Relaxed structures: YCu4In

In YCu4In, one In atom in 4 was replaced by Al or Ga. All runs used one cell of 24 atoms, in which the atoms and the lattice relaxed.

YCu4In (F-43m), relaxed in LDA+SOC (our DFT code):
{"group": "F-43m", "cell": {"a": 7.04}, "sites": [["Cu", "16e", 0.1246, 0.1246, 0.6246], ["In", "4c", 0.25, 0.25, 0.25], ["Y", "4a", 0, 0, 0]]}

YCu4In (F-43m), relaxed in r2SCAN+D3(BJ)-ATM (our DFT code):
{"group": "F-43m", "cell": {"a": 7.15}, "sites": [["Cu", "16e", 0.1246, 0.1246, 0.6246], ["In", "4c", 0.25, 0.25, 0.25], ["Y", "4a", 0, 0, 0]]}

YCu4In (F-43m), relaxed in MS1 (VASP):
{"group": "F-43m", "cell": {"a": 7.164}, "sites": [["Cu", "16e", 0.1247, 0.1247, 0.6247], ["In", "4c", 0.25, 0.25, 0.25], ["Y", "4a", 0, 0, 0]]}

YCu4In (F-43m), relaxed in r2SCAN0 (our DFT code):
{"group": "F-43m", "cell": {"a": 7.185}, "sites": [["Cu", "16e", 0.1246, 0.1246, 0.6246], ["In", "4c", 0.25, 0.25, 0.25], ["Y", "4a", 0, 0, 0]]}

Al substituting for In in YCu4In (F-43m), 1 in 4, relaxed in r2SCAN (our DFT code):
{"group": "P-43m", "cell": {"a": 7.151}, "sites": [["Al", "1a", 0, 0, 0], ["Cu", "4e", 0.3742, 0.3742, 0.3742], ["Cu", "12i", 0.1238, 0.1238, 0.3713], ["In", "3c", 0, 0.5, 0.5], ["Y", "4e", 0.2484, 0.2484, 0.7516]]}

Al substituting for In in YCu4In (F-43m), 1 in 4, relaxed in PBEsol (GPAW):
{"group": "P-43m", "cell": {"a": 7.114}, "sites": [["Al", "1a", 0, 0, 0], ["Cu", "4e", 0.3742, 0.3742, 0.3742], ["Cu", "12i", 0.1239, 0.1239, 0.3717], ["In", "3c", 0, 0.5, 0.5], ["Y", "4e", 0.2483, 0.2483, 0.7517]]}

Al substituting for In in YCu4In (F-43m), 1 in 4, relaxed in LDA+SOC (our DFT code):
{"group": "P-43m", "cell": {"a": 7.017}, "sites": [["Al", "1a", 0, 0, 0], ["Cu", "4e", 0.3741, 0.3741, 0.3741], ["Cu", "12i", 0.1239, 0.1239, 0.3716], ["In", "3c", 0, 0.5, 0.5], ["Y", "4e", 0.2483, 0.2483, 0.7517]]}

Al substituting for In in YCu4In (F-43m), 1 in 4, relaxed in r2SCAN+D3(BJ)-ATM (our DFT code):
{"group": "P-43m", "cell": {"a": 7.121}, "sites": [["Al", "1a", 0, 0, 0], ["Cu", "4e", 0.3741, 0.3741, 0.3741], ["Cu", "12i", 0.1238, 0.1238, 0.3713], ["In", "3c", 0, 0.5, 0.5], ["Y", "4e", 0.2484, 0.2484, 0.7516]]}

Al substituting for In in YCu4In (F-43m), 1 in 4, relaxed in MS1 (VASP):
{"group": "P-43m", "cell": {"a": 7.13}, "sites": [["Al", "1a", 0, 0, 0], ["Cu", "4e", 0.3724, 0.3724, 0.3724], ["Cu", "12i", 0.1221, 0.1221, 0.3703], ["In", "3c", 0, 0.5, 0.5], ["Y", "4e", 0.2492, 0.2492, 0.7508]]}

Al substituting for In in YCu4In (F-43m), 1 in 4, relaxed in HSE06 (our DFT code):
{"group": "P-43m", "cell": {"a": 7.219}, "sites": [["Al", "1a", 0, 0, 0], ["Cu", "4e", 0.3743, 0.3743, 0.3743], ["Cu", "12i", 0.1243, 0.1243, 0.3722], ["In", "3c", 0, 0.5, 0.5], ["Y", "4e", 0.2474, 0.2474, 0.7526]]}

Al substituting for In in YCu4In (F-43m), 1 in 4, relaxed in r2SCAN0 (our DFT code):
{"group": "P-43m", "cell": {"a": 7.16}, "sites": [["Al", "1a", 0, 0, 0], ["Cu", "4e", 0.3743, 0.3743, 0.3743], ["Cu", "12i", 0.1242, 0.1242, 0.3719], ["In", "3c", 0, 0.5, 0.5], ["Y", "4e", 0.2487, 0.2487, 0.7513]]}

Ga substituting for In in YCu4In (F-43m), 1 in 4, relaxed in r2SCAN (our DFT code):
{"group": "P-43m", "cell": {"a": 7.149}, "sites": [["Cu", "4e", 0.3747, 0.3747, 0.3747], ["Cu", "12i", 0.1254, 0.1254, 0.3742], ["Ga", "1a", 0, 0, 0], ["In", "3c", 0, 0.5, 0.5], ["Y", "4e", 0.2453, 0.2453, 0.7547]]}

Ga substituting for In in YCu4In (F-43m), 1 in 4, relaxed in PBEsol (GPAW):
{"group": "P-43m", "cell": {"a": 7.111}, "sites": [["Cu", "4e", 0.3748, 0.3748, 0.3748], ["Cu", "12i", 0.1252, 0.1252, 0.3742], ["Ga", "1a", 0, 0, 0], ["In", "3c", 0, 0.5, 0.5], ["Y", "4e", 0.2455, 0.2455, 0.7545]]}

Ga substituting for In in YCu4In (F-43m), 1 in 4, relaxed in LDA+SOC (our DFT code):
{"group": "P-43m", "cell": {"a": 7.012}, "sites": [["Cu", "4e", 0.3747, 0.3747, 0.3747], ["Cu", "12i", 0.1253, 0.1253, 0.374], ["Ga", "1a", 0, 0, 0], ["In", "3c", 0, 0.5, 0.5], ["Y", "4e", 0.2455, 0.2455, 0.7545]]}

Ga substituting for In in YCu4In (F-43m), 1 in 4, relaxed in r2SCAN+D3(BJ)-ATM (our DFT code):
{"group": "P-43m", "cell": {"a": 7.119}, "sites": [["Cu", "4e", 0.3747, 0.3747, 0.3747], ["Cu", "12i", 0.1253, 0.1253, 0.3741], ["Ga", "1a", 0, 0, 0], ["In", "3c", 0, 0.5, 0.5], ["Y", "4e", 0.2454, 0.2454, 0.7546]]}

Ga substituting for In in YCu4In (F-43m), 1 in 4, relaxed in MS1 (VASP):
{"group": "P-43m", "cell": {"a": 7.129}, "sites": [["Cu", "4e", 0.3746, 0.3746, 0.3746], ["Cu", "12i", 0.1249, 0.1249, 0.3733], ["Ga", "1a", 0, 0, 0], ["In", "3c", 0, 0.5, 0.5], ["Y", "4e", 0.2457, 0.2457, 0.7543]]}

Ga substituting for In in YCu4In (F-43m), 1 in 4, relaxed in HSE06 (our DFT code):
{"group": "P-43m", "cell": {"a": 7.214}, "sites": [["Cu", "4e", 0.3747, 0.3747, 0.3747], ["Cu", "12i", 0.1256, 0.1256, 0.3746], ["Ga", "1a", 0, 0, 0], ["In", "3c", 0, 0.5, 0.5], ["Y", "4e", 0.2446, 0.2446, 0.7554]]}

Ga substituting for In in YCu4In (F-43m), 1 in 4, relaxed in r2SCAN0 (our DFT code):
{"group": "P-43m", "cell": {"a": 7.153}, "sites": [["Cu", "4e", 0.3748, 0.3748, 0.3748], ["Cu", "12i", 0.1253, 0.1253, 0.3738], ["Ga", "1a", 0, 0, 0], ["In", "3c", 0, 0.5, 0.5], ["Y", "4e", 0.2466, 0.2466, 0.7534]]}
